Relaxed structures: TaC

The outermost plane of Ta on both faces of a (001) film of TaC was replaced by V, Zr or Nb. The film has 10 atoms in its cell. They relaxed, at the in-plane lattice that an earlier step gave it.

A (001) film of TaC, about 11 Å thick, relaxed in PBEsol (GPAW):
10
Lattice="3.1417 0 0 0 3.1417 0 0 0 21.8867" pbc="T T F"
C 0 0 6.433
Ta 1.571 1.571 6.627
Ta 0 0 8.728
C 1.571 1.571 8.719
C 0 0 10.943
Ta 1.571 1.571 10.943
Ta 0 0 13.159
C 1.571 1.571 13.168
Ta 1.571 1.571 15.26
C 0 0 15.454

A (001) film of TaC, about 11 Å thick, with V for the outermost Ta, relaxed in PBEsol (GPAW):
10
Lattice="3.1417 0 0 0 3.1417 0 0 0 22.0415" pbc="T T F"
C 0 0 6.623
V 1.571 1.571 6.807
Ta 0 0 8.788
C 1.571 1.571 8.79
C 0 0 11.021
Ta 1.571 1.571 11.021
Ta 0 0 13.254
C 1.571 1.571 13.252
V 1.571 1.571 15.235
C 0 0 15.419

A (001) film of TaC, about 11 Å thick, with Zr for the outermost Ta, relaxed in PBEsol (GPAW):
10
Lattice="3.1417 0 0 0 3.1417 0 0 0 22.0415" pbc="T T F"
C 0 0 6.545
Zr 1.571 1.571 6.582
Ta 0 0 8.813
C 1.571 1.571 8.789
C 0 0 11.021
Ta 1.571 1.571 11.021
Ta 0 0 13.229
C 1.571 1.571 13.253
C 0 0 15.496
Zr 1.571 1.571 15.46

A (001) film of TaC, about 11 Å thick, with Nb for the outermost Ta, relaxed in PBEsol (GPAW):
10
Lattice="3.1417 0 0 0 3.1417 0 0 0 22.0415" pbc="T T F"
C 0 0 6.528
Nb 1.571 1.571 6.701
Ta 0 0 8.792
C 1.571 1.571 8.798
C 0 0 11.021
Ta 1.571 1.571 11.021
Ta 0 0 13.249
C 1.571 1.571 13.243
Nb 1.571 1.571 15.34
C 0 0 15.514
